Relaxed structures: MgIn2O4

Hydrostatic pressure was applied to MgIn2O4. The atoms and the lattice relaxed at each pressure.

MgIn2O4 (Fd-3m), at 5 GPa, relaxed in PBEsol (VASP):
{"group": "Fd-3m", "origin": 2, "cell": {"a": 8.856}, "sites": [["In", "16d", 0, 0, 0.5], ["Mg", "8a", 0.125, 0.125, 0.125], ["O", "32e", 0.0052, 0.0052, 0.7448]]}

MgIn2O4 (Fd-3m), at 10 GPa, relaxed in PBEsol (VASP):
{"group": "Fd-3m", "origin": 2, "cell": {"a": 8.772}, "sites": [["In", "16d", 0, 0, 0.5], ["Mg", "8a", 0.125, 0.125, 0.125], ["O", "32e", 0.0047, 0.0047, 0.7453]]}

MgIn2O4 (Fd-3m), at 15 GPa, relaxed in PBEsol (VASP):
{"group": "Fd-3m", "origin": 2, "cell": {"a": 8.698}, "sites": [["In", "16d", 0, 0, 0.5], ["Mg", "8a", 0.125, 0.125, 0.125], ["O", "32e", 0.0042, 0.0042, 0.7458]]}
